Crystal record: CoAgAl2 (I-4m2)

CoAgAl2 was built from NbAgAl2 (I-4m2; itself made from NbAl3 by substitution) by replacing Nb by Co.

VASP relaxed the cell in PBEsol, with PBE PAW potentials (Al, Co, Ag), a 450 eV cutoff, Gaussian smearing of 0.1 eV. A copy was also relaxed with the machine-learned potential PET-OMat-S.

Computing times, on virtual CPUs of a shared server
Method | k-points | One run
PBEsol (VASP) | 10×10×10 | 60 s on 1 CPU
r2SCAN (VASP) | 10×10×10 | 2.8 min on 2 CPUs
PET-OMat-S | n/a | under 1 s on 1 CPU
One run is the wall time to compute the 4-atom cell from scratch, at fixed geometry with those k-points, plus any analysis of its bands, orbitals and charges, which differs between methods.

A machine-learned potential finds that this structure, once disturbed, distorts and gains at least 30 meV per atom. The properties listed below are for a state with no moment on Co. The plasma energy is the unscreened one, from the bands' slopes on the Fermi surface, which was sampled on a fine grid of its own, and not on the k-mesh. It is not the plasmon's energy, which is shifted by transitions between bands. Among metals that have been measured, Drude fits to optical data mostly come within 10% of such values for simple and noble metals. They are up to about 40% lower for transition metals and their compounds, and lower still for strongly correlated ones. The mean over directions is a root mean square. The product ρλ of resistivity and mean free path follows from the Fermi surface alone, which was sampled on a fine grid of its own, and not on the k-mesh. It assumes one mean free path λ for all electrons, and gives neither ρ nor λ by itself. The smaller it is, the less resistivity a thin film's or wire's surfaces add. As a guide to real films it is rough: among metals that have been measured, fits to resistivity against thickness match it for some, and are larger for most, at times tenfold. The mean over directions is a harmonic one, and can be far from the value in any one direction: here the values in the basal plane and along c differ by a factor of up to 1.7.

data_CoAgAl2
_symmetry_space_group_name_H-M 'I-4m2'
_symmetry_Int_Tables_number 119
_cell_length_a 3.654
_cell_length_b 3.654
_cell_length_c 8.149
_cell_angle_alpha 90
_cell_angle_beta 90
_cell_angle_gamma 90
loop_
_atom_site_label
_atom_site_fract_x
_atom_site_fract_y
_atom_site_fract_z
Al1 0 0 0.5
Al2 0 0.5 0.25
Co1 0 0 0
Ag1 0.5 0 0.25

At 0 K, PBEsol finds no imaginary vibration at the zone centre, though PET-OMat-S finds it unstable against strain.

Property | Method and value
Formation energy (eV/atom) | PBEsol gives −0.192, PET-OMat-S gives −0.163
Volume per atom (Å³) | PBEsol gives 13.60, PET-OMat-S gives 14.09
Drude plasma energy (mean over directions), in eV | PBEsol gives 4.46
Resistivity times mean free path, ρλ (mean over directions), in 10⁻¹⁶ Ω m² | PBEsol gives 13.3

It has no band gap in PBEsol, and the states at the Fermi level are mainly Co d.